Relaxed structures: Pt2Pd2GeSi3

Biaxial strain was applied to Pt2Pd2GeSi3 in the (001) plane. Positive strain is tensile. Indices refer to the conventional cell of the ordered crystal (Pm). The atoms and the rest of the lattice relaxed, so that the only stress is the imposed one.

Pt2Pd2GeSi3 (Pm), relaxed in LDA (GPAW):
{"group": "Pm", "cell": {"a": 5.566, "b": 3.559, "c": 5.967, "beta": 90.22}, "sites": [["Ge", "1a", 0.6784, 0, 0.0832], ["Pd", "1a", 0.5008, 0, 0.6869], ["Pd", "1b", 0.494, 0.5, 0.3189], ["Pt", "1a", 0.0057, 0, 0.8003], ["Pt", "1b", 0.0051, 0.5, 0.1965], ["Si", "1a", 0.1799, 0, 0.4178], ["Si", "1b", 0.3156, 0.5, 0.9152], ["Si", "1b", 0.8205, 0.5, 0.5811]]}

Pt2Pd2GeSi3 (Pm), -1.5% biaxial strain in the (001) plane, relaxed in LDA (GPAW):
{"group": "Pm", "cell": {"a": 5.482, "b": 3.506, "c": 6.069, "beta": 90.07}, "sites": [["Ge", "1a", 0.6758, 0, 0.0792], ["Pd", "1a", 0.5023, 0, 0.686], ["Pd", "1b", 0.494, 0.5, 0.3196], ["Pt", "1a", 0.0065, 0, 0.8004], ["Pt", "1b", 0.0041, 0.5, 0.1972], ["Si", "1a", 0.18, 0, 0.4206], ["Si", "1b", 0.3167, 0.5, 0.9185], ["Si", "1b", 0.8206, 0.5, 0.5787]]}

Pt2Pd2GeSi3 (Pm), -3% biaxial strain in the (001) plane, relaxed in LDA (GPAW):
{"group": "Pm", "cell": {"a": 5.399, "b": 3.452, "c": 6.181, "beta": 90.08}, "sites": [["Ge", "1a", 0.6733, 0, 0.9247], ["Pd", "1a", 0.5034, 0, 0.315], ["Pd", "1b", 0.4944, 0.5, 0.6795], ["Pt", "1a", 0.0069, 0, 0.1998], ["Pt", "1b", 0.0037, 0.5, 0.802], ["Si", "1a", 0.1802, 0, 0.5767], ["Si", "1b", 0.3173, 0.5, 0.0785], ["Si", "1b", 0.8208, 0.5, 0.4238]]}

Pt2Pd2GeSi3 (Pm), -4.5% biaxial strain in the (001) plane, relaxed in LDA (GPAW):
{"group": "Pm", "cell": {"a": 5.315, "b": 3.399, "c": 6.303, "beta": 90.2}, "sites": [["Ge", "1a", 0.6709, 0, 0.9285], ["Pd", "1a", 0.5041, 0, 0.3161], ["Pd", "1b", 0.4951, 0.5, 0.6784], ["Pt", "1a", 0.0069, 0, 0.2], ["Pt", "1b", 0.0036, 0.5, 0.8012], ["Si", "1a", 0.1802, 0, 0.5741], ["Si", "1b", 0.3179, 0.5, 0.0753], ["Si", "1b", 0.8213, 0.5, 0.4264]]}

Pt2Pd2GeSi3 (Pm), -4.5% biaxial strain in the (001) plane, other dimensions held, relaxed in LDA (GPAW):
{"group": "Pm", "cell": {"a": 5.315, "b": 3.399, "c": 5.967, "beta": 90.21}, "sites": [["Ge", "1a", 0.6682, 0, 0.077], ["Pd", "1a", 0.5075, 0, 0.6825], ["Pd", "1b", 0.4896, 0.5, 0.3217], ["Pt", "1a", 0.0109, 0, 0.8053], ["Pt", "1b", 0.9989, 0.5, 0.1931], ["Si", "1a", 0.175, 0, 0.4229], ["Si", "1b", 0.3244, 0.5, 0.9209], ["Si", "1b", 0.8253, 0.5, 0.5765]]}
